Relaxed structures: LiAsO3

In LiAsO3, a fraction x of the As atoms was replaced by Bi. Every composition used one cell of 10 atoms with 2 of these sites, and the atoms and the lattice relaxed.

LiAsO3 (R-3), relaxed in SCAN (VASP):
{"group": "R-3", "cell": {"a": 4.816, "c": 14.075}, "sites": [["As", "6c", 0, 0, 0.3391], ["Li", "6c", 0, 0, 0.1364], ["O", "18f", 0.0089, 0.6329, 0.9266]]}

LiAsO3 (R-3), relaxed in LDA (SIESTA):
{"group": "R-3", "cell": {"a": 4.845, "c": 13.833}, "sites": [["As", "6c", 0, 0, 0.3407], ["Li", "6c", 0, 0, 0.1358], ["O", "18f", 0.0115, 0.6349, 0.9238]]}

Li2BiAsO6 (R3), relaxed in PBE (VASP):
{"group": "R3", "cell": {"a": 5.248, "c": 14.506}, "sites": [["As", "3a", 0, 0, 0.34], ["Bi", "3a", 0, 0, 0.6543], ["Li", "3a", 0, 0, 0.1357], ["Li", "3a", 0, 0, 0.8777], ["O", "9b", 0.0215, 0.637, 0.0749], ["O", "9b", 0.0516, 0.3831, 0.9226]]}

Li2BiAsO6 (R3), relaxed in SCAN (VASP):
{"group": "R3", "cell": {"a": 5.17, "c": 14.004}, "sites": [["As", "3a", 0, 0, 0.3423], ["Bi", "3a", 0, 0, 0.6517], ["Li", "3a", 0, 0, 0.1365], ["Li", "3a", 0, 0, 0.8697], ["O", "9b", 0.0188, 0.6333, 0.0774], ["O", "9b", 0.0551, 0.3809, 0.9226]]}

Li2BiAsO6 (R3), relaxed in LDA (SIESTA):
{"group": "R3", "cell": {"a": 5.19, "c": 13.615}, "sites": [["As", "3a", 0, 0, 0.6537], ["Bi", "3a", 0, 0, 0.3533], ["Li", "3a", 0, 0, 0.1356], ["Li", "3a", 0, 0, 0.8645], ["O", "9b", 0.0163, 0.2868, 0.7467], ["O", "9b", 0.0517, 0.7051, 0.251]]}
